Trigonal MgLuAu2Zn2 from first principles

This crystal was derived from MgLaAu2Zn2 (P-3m1) by replacing La by Lu.

r2SCAN: meta-GGA DFT (our DFT code), gave the structure
PBEsol: plane-wave DFT (our DFT code), relaxed for itself

Computing times, on virtual CPUs of a shared AMD EPYC server
Method | k-points | One run
r2SCAN (our DFT code) | 9×9×5 | 26 s on 1 CPU
PBEsol (our DFT code) | 9×9×5 | 25 s on 1 CPU
revTPSS (VASP) | 9×9×5 | not given
HSE06 (our DFT code) | 7×7×4 | 63 s on 2 CPUs
HSE12 (our DFT code) | 7×7×4 | 77 s on 2 CPUs
One run is the wall time to compute the 6-atom cell from scratch, at fixed geometry with those k-points, plus any analysis of its bands, orbitals and charges, which differs between methods.

The plasma energy is the unscreened one, from the bands' slopes on the Fermi surface, which was sampled on a fine grid of its own, and not on the k-mesh. It is not the plasmon's energy, which is shifted by transitions between bands. Among metals that have been measured, Drude fits to optical data mostly come within 10% of such values for simple and noble metals. They are up to about 40% lower for transition metals and their compounds, and lower still for strongly correlated ones. The mean over directions is a root mean square. Spin-orbit coupling can matter with Au: in tests on metals with 5d elements, it lowered the plasma energy by 5% typically and 17% at most. The product ρλ of resistivity and mean free path follows from the Fermi surface alone, which was sampled on a fine grid of its own, and not on the k-mesh. It assumes one mean free path λ for all electrons, and gives neither ρ nor λ by itself. The smaller it is, the less resistivity a thin film's or wire's surfaces add. As a guide to real films it is rough: among metals that have been measured, fits to resistivity against thickness match it for some, and are larger for most, at times tenfold. The mean over directions is a harmonic one. Spin-orbit coupling can matter with Au: in tests on W and Pt, it raised ρλ by 10 to 25%.

The crystal is trigonal (P-3m1). Its primitive cell in extended XYZ format, in Å:
6
Lattice="4.4571 0 0 -2.2285 3.8599 0 0 0 6.3787" pbc="T T T"
Mg 0 0 3.189
Zn 0 2.573 4.589
Zn 2.229 1.287 1.79
Lu 0 0 0
Au 0 2.573 1.664
Au 2.229 1.287 4.715

At 0 K, PBEsol in the program VASP finds no imaginary vibration at the zone centre, though the machine-learned potential PET-OMat-S finds a vibration that is very soft or unstable.

Formation energy (eV/atom): r2SCAN gives −0.574, PBEsol gives −0.538
Volume per atom (Å³): r2SCAN gives 18.29, PBEsol gives 17.92
Drude plasma energy (mean over directions), in eV: r2SCAN gives 6.49, PBEsol gives 6.32
Resistivity times mean free path, ρλ (mean over directions), in 10⁻¹⁶ Ω m²: r2SCAN gives 10.8, PBEsol gives 10.7

It has no band gap in r2SCAN. It has none in HSE06 or HSE12 either. SCAN+rVV10 in the program VASP has no result, as its relaxation didn't settle in 14 steps.